Monoclinic C10H10F6ClN2P from first principles

This crystal was derived from C10H10F6IN2P (C2/m) by replacing I by Cl.

Structure relaxed by HSE06+D3 in the program VASP. Also run on that structure: the hybrid DSH+SOC (our DFT code). Relaxed separately: r2SCAN+D3(BJ) (our DFT code) and r2SCAN+rVV10+SOC (our DFT code).

Computing times, on virtual CPUs of a shared AMD EPYC server
Method | k-points | One run
HSE06+D3 (VASP) | 3×3×2 | not given
r2SCAN+D3(BJ) (our DFT code) | 4×4×3 | 69 s on 1 CPU
r2SCAN+rVV10+SOC (our DFT code) | 4×4×3 | 95 s on 2 CPUs
DSH+SOC (our DFT code) | 2×2×2 | 4.2 min on 4 CPUs
One run is the wall time to compute the 30-atom cell from scratch, at fixed geometry with those k-points, plus any analysis of its bands, orbitals and charges, which differs between methods. One run of DSH+SOC (our DFT code) leaves out the run for its permittivity. Semilocal runs correct the energies, forces and stresses of HSE06+D3 (VASP) for a coarse k-mesh, and a single run's time leaves them out.

The formation energy's elemental references include diamond-cubic C and orthorhombic P. HSE06+D3 (VASP): In tests on layered crystals, this functional mostly had a layer's own lattice within 1%, but put the layers 2 to 3% too far apart. DSH is the doubly screened hybrid on PBE, with full exact exchange at short range, a share 1/ε∞ at long range, and a range that follows from the valence electrons' density. By the cell's electronic permittivity in r2SCAN, 1/ε∞ is 42.4%. The HSE06+D3 k-mesh is coarse, which can put its gap about 0.05 eV off.

The crystal is monoclinic, C2/m (No. 12), with a = 12.867 Å, b = 6.650 Å, c = 8.383 Å, β = 102.7°. Its sites are H 4i (0.2134, 0, 0.686), 4i (0.6054, 0, 0.373), 4i (0.4107, 0, 0.334), 4i (0.2463, 0, 0.115), 4i (0.0696, 0, 0.196); C 4i (0.2255, 0, 0.562), 4i (0.3254, 0, 0.528), 4i (0.3337, 0, 0.365), 4i (0.2421, 0, 0.242), 4i (0.1443, 0, 0.285); N 4i (0.1386, 0, 0.442); F 4i (0.6261, 0, 0.081), 8j (0.4818, 0.172, 0.127); P 2b (0, 1/2, 0); Cl 2c (0, 0, 1/2). P has 6 F at 1.61 to 1.62 Å.

Property | HSE06+D3 | r2SCAN+D3(BJ) | r2SCAN+rVV10+SOC | DSH+SOC
Band gap (eV) | 5.49 | 4.57 | 4.57 | 7.60
Formation energy (eV/atom) | n/a | −0.722 | −0.719 | n/a
Volume per atom (Å³) | 11.66 | 11.31 | 11.12 | n/a

In HSE06+D3 the gap is direct; the valence edge is mainly C p; the conduction edge is mainly C p and N p.

At 0 K, rVV10 in our DFT code finds a vibration that is very soft or unstable.